Relaxed structures: CsInI2

In CsInI2, a fraction x of the Cs atoms was replaced by Rb. Every composition used one cell of 8 atoms with 2 of these sites, and the atoms and the lattice relaxed.

CsInI2 (C2/c), relaxed in LDA (CP2K) (doubtful: it relaxed to a cell whose proportions differ from the given one's by over 8%):
{"group": "C2/c", "cell": {"a": 10.84, "b": 9.448, "c": 8.456, "beta": 124.43}, "sites": [["Cs", "4e", 0, 0.1234, 0.25], ["I", "8f", 0.2062, 0.4174, 0.227], ["In", "4e", 0, 0.3543, 0.75]]}

CsRbIn2I4 (C2), relaxed in PBEsol (our DFT code):
{"group": "C2", "cell": {"a": 10.296, "b": 10.138, "c": 8.575, "beta": 123.82}, "sites": [["Cs", "2a", 0, 0.8761, 0], ["I", "4c", 0.2201, 0.6019, 0.9856], ["I", "4c", 0.2204, 0.3974, 0.477], ["In", "2a", 0, 0.3744, 0], ["In", "2b", 0, 0.6221, 0.5], ["Rb", "2b", 0, 0.1287, 0.5]]}

CsRbIn2I4 (C2), relaxed in LDA (CP2K):
{"group": "C2", "cell": {"a": 10.368, "b": 9.627, "c": 8.485, "beta": 124.63}, "sites": [["Cs", "2a", 0, 0.8828, 0], ["I", "4c", 0.2141, 0.5972, 0.9873], ["I", "4c", 0.2207, 0.4002, 0.4764], ["In", "2a", 0, 0.3593, 0], ["In", "2b", 0, 0.6333, 0.5], ["Rb", "2b", 0, 0.1299, 0.5]]}

RbInI2 (C2/c), relaxed in PBEsol (our DFT code):
{"group": "C2/c", "cell": {"a": 9.99, "b": 9.958, "c": 8.597, "beta": 124.66}, "sites": [["I", "8f", 0.236, 0.3824, 0.7342], ["In", "4e", 0, 0.3739, 0.25], ["Rb", "4e", 0, 0.1259, 0.75]]}
